Relaxed structures: Pd4Se

A uniaxial stress strained Pd4Se along [001]. Positive strain is tensile. The atoms and the rest of the lattice relaxed, so that the only stress is the imposed one.

Pd4Se (P-421c), relaxed in AM05 (VASP):
{"group": "P-42_1c", "cell": {"a": 5.208, "c": 5.635}, "sites": [["Pd", "8e", 0.1274, 0.2676, 0.3448], ["Se", "2a", 0, 0, 0]]}

Pd4Se (P-421c), relaxed in OFR2 (VASP):
{"group": "P-42_1c", "cell": {"a": 5.243, "c": 5.654}, "sites": [["Pd", "8e", 0.1267, 0.2683, 0.3458], ["Se", "2a", 0, 0, 0]]}

Pd4Se (P-421c), +1.2% uniaxial strain along [001], relaxed in r2SCAN (our DFT code):
{"group": "P-42_1c", "cell": {"a": 5.247, "c": 5.759}, "sites": [["Pd", "8e", 0.13, 0.2669, 0.3442], ["Se", "2a", 0, 0, 0]]}

Pd4Se (P-421c), +1.2% uniaxial strain along [001], relaxed in PBEsol (our DFT code):
{"group": "P-42_1c", "cell": {"a": 5.191, "c": 5.704}, "sites": [["Pd", "8e", 0.1277, 0.2666, 0.3449], ["Se", "2a", 0, 0, 0]]}

Pd4Se (P-421c), +1.2% uniaxial strain along [001], relaxed in AM05 (VASP):
{"group": "P-42_1c", "cell": {"a": 5.184, "c": 5.703}, "sites": [["Pd", "8e", 0.1279, 0.2663, 0.3446], ["Se", "2a", 0, 0, 0]]}

Pd4Se (P-421c), +1.2% uniaxial strain along [001], relaxed in OFR2 (VASP):
{"group": "P-42_1c", "cell": {"a": 5.217, "c": 5.721}, "sites": [["Pd", "8e", 0.1272, 0.2669, 0.3455], ["Se", "2a", 0, 0, 0]]}

Pd4Se (P-421c), +2.4% uniaxial strain along [001], relaxed in r2SCAN (our DFT code):
{"group": "P-42_1c", "cell": {"a": 5.222, "c": 5.827}, "sites": [["Pd", "8e", 0.1305, 0.2656, 0.3441], ["Se", "2a", 0, 0, 0]]}

Pd4Se (P-421c), +2.4% uniaxial strain along [001], relaxed in PBEsol (our DFT code):
{"group": "P-42_1c", "cell": {"a": 5.167, "c": 5.772}, "sites": [["Pd", "8e", 0.1282, 0.2652, 0.3448], ["Se", "2a", 0, 0, 0]]}

Pd4Se (P-421c), +2.4% uniaxial strain along [001], relaxed in AM05 (VASP):
{"group": "P-42_1c", "cell": {"a": 5.159, "c": 5.77}, "sites": [["Pd", "8e", 0.1284, 0.2649, 0.3445], ["Se", "2a", 0, 0, 0]]}

Pd4Se (P-421c), +2.4% uniaxial strain along [001], relaxed in OFR2 (VASP):
{"group": "P-42_1c", "cell": {"a": 5.191, "c": 5.789}, "sites": [["Pd", "8e", 0.1276, 0.2655, 0.3453], ["Se", "2a", 0, 0, 0]]}

Pd4Se (P-421c), +3.6% uniaxial strain along [001], relaxed in r2SCAN (our DFT code):
{"group": "P-42_1c", "cell": {"a": 5.197, "c": 5.895}, "sites": [["Pd", "8e", 0.131, 0.2643, 0.3442], ["Se", "2a", 0, 0, 0]]}

Pd4Se (P-421c), +3.6% uniaxial strain along [001], relaxed in PBEsol (our DFT code):
{"group": "P-42_1c", "cell": {"a": 5.142, "c": 5.839}, "sites": [["Pd", "8e", 0.1286, 0.2638, 0.3448], ["Se", "2a", 0, 0, 0]]}

Pd4Se (P-421c), +3.6% uniaxial strain along [001], relaxed in AM05 (VASP):
{"group": "P-42_1c", "cell": {"a": 5.135, "c": 5.838}, "sites": [["Pd", "8e", 0.1288, 0.2635, 0.3445], ["Se", "2a", 0, 0, 0]]}

Pd4Se (P-421c), +3.6% uniaxial strain along [001], relaxed in OFR2 (VASP):
{"group": "P-42_1c", "cell": {"a": 5.166, "c": 5.857}, "sites": [["Pd", "8e", 0.1281, 0.2641, 0.3453], ["Se", "2a", 0, 0, 0]]}

Pd4Se (P-421c), +3.6% uniaxial strain along [001], relaxed in HSE06 (our DFT code):
{"group": "P-42_1c", "cell": {"a": 5.183, "c": 5.887}, "sites": [["Pd", "8e", 0.1367, 0.2656, 0.3426], ["Se", "2a", 0, 0, 0]]}

Pd4Se (P-421c), +3.6% uniaxial strain along [001], other dimensions held, relaxed in r2SCAN (our DFT code):
{"group": "P-42_1c", "cell": {"a": 5.272, "c": 5.895}, "sites": [["Pd", "8e", 0.1326, 0.265, 0.3434], ["Se", "2a", 0, 0, 0]]}

Pd4Se (P-421c), +3.6% uniaxial strain along [001], other dimensions held, relaxed in PBEsol (our DFT code):
{"group": "P-42_1c", "cell": {"a": 5.216, "c": 5.839}, "sites": [["Pd", "8e", 0.1299, 0.2645, 0.3442], ["Se", "2a", 0, 0, 0]]}

Pd4Se (P-421c), +3.6% uniaxial strain along [001], other dimensions held, relaxed in AM05 (VASP):
{"group": "P-42_1c", "cell": {"a": 5.208, "c": 5.838}, "sites": [["Pd", "8e", 0.1302, 0.2642, 0.3438], ["Se", "2a", 0, 0, 0]]}

Pd4Se (P-421c), +3.6% uniaxial strain along [001], other dimensions held, relaxed in OFR2 (VASP):
{"group": "P-42_1c", "cell": {"a": 5.242, "c": 5.857}, "sites": [["Pd", "8e", 0.1295, 0.2648, 0.3447], ["Se", "2a", 0, 0, 0]]}
